Relaxed structures: IrNi7Ge2Si6

One point defect at a time was put into IrNi7Ge2Si6: Si-on-Ge antisite (next to 1 Ir, 5 Ni and 2 Si); Si interstitial. The perfect cell has 32 atoms. Its lattice was held, and the atoms relaxed.

A neutral Si-on-Ge antisite (next to 1 Ir, 5 Ni and 2 Si) in IrNi7Ge2Si6 (Pm), 32-atom cell, relaxed in PBE:
32
Lattice="-5.2779 -3.3971 0.0107 5.2779 -3.3971 -0.0107 -0.0232 3.3971 11.527" pbc="T T T"
Si -1.708 -3.407 0.431
Si 3.57 -3.387 0.421
Ir -0.051 -5.096 1.127
Ir -0.037 -1.699 1.092
Ni -2.669 -1.699 1.819
Ni 2.595 -1.699 1.786
Si 0.966 -3.395 2.483
Si 0.966 -0.002 2.483
Si -0.979 -5.096 3.407
Si -0.973 -1.699 3.401
Ni -2.611 -3.402 3.997
Ni 2.667 -3.392 3.987
Ni 0.054 -3.395 4.675
Ni 0.054 -0.002 4.675
Si -3.622 -1.699 5.288
Si 1.652 -1.699 5.284
Ge -1.681 -3.398 6.282
Ge -1.681 0.001 6.282
Ni 0.01 -1.699 6.885
Ni 0.007 1.699 6.869
Ni -2.722 -1.699 7.601
Ni 2.543 -1.699 7.6
Si 0.939 -3.408 8.18
Si 0.939 0.011 8.18
Si -0.958 -1.699 9.084
Si -0.988 1.699 9.067
Ni -2.606 -0.059 9.709
Ni 2.672 0.059 9.699
Ni -0.028 -3.434 10.346
Ni -0.028 0.037 10.346
Ge 1.666 -1.699 10.944
Si 1.671 1.699 10.999

A neutral Si interstitial in IrNi7Ge2Si6 (Pm), 32-atom cell, relaxed in PBE:
33
Lattice="-5.2779 -3.3971 0.0107 5.2779 -3.3971 -0.0107 -0.0232 3.3971 11.527" pbc="T T T"
Si -1.832 -3.38 0.493
Si 3.616 -3.38 0.816
Ir -0.15 -4.936 1.214
Ir -0.15 -1.824 1.214
Ni -2.765 -1.73 1.944
Ni 2.513 -1.632 1.933
Si 0.811 0.017 2.482
Si 0.955 -3.38 2.625
Si -1.048 -5.031 3.495
Si -1.048 -1.729 3.495
Ni -2.767 -3.38 4.004
Ni 2.668 -3.38 4.001
Ni -0.026 0.017 4.681
Ni 0.039 -3.38 4.752
Si -3.69 -1.661 5.3
Si 1.588 -1.702 5.289
Ge -1.827 -3.38 6.118
Ge -1.724 0.017 6.244
Ni -0.055 -1.679 6.893
Ni -0.055 1.713 6.893
Ni 2.437 -1.789 7.54
Ni -2.841 -1.574 7.55
Si 0.999 0.017 8.137
Si 0.923 -3.38 8.221
Ni -1.377 -3.38 8.322
Si -0.983 -1.396 9.086
Si -0.983 1.43 9.086
Ni -2.65 0.017 9.727
Si 2.601 0.017 10.098
Ni -0.23 -3.38 10.465
Ni 0.023 0.017 10.454
Ge 1.573 -1.834 11.111
Ge 1.573 1.868 11.111
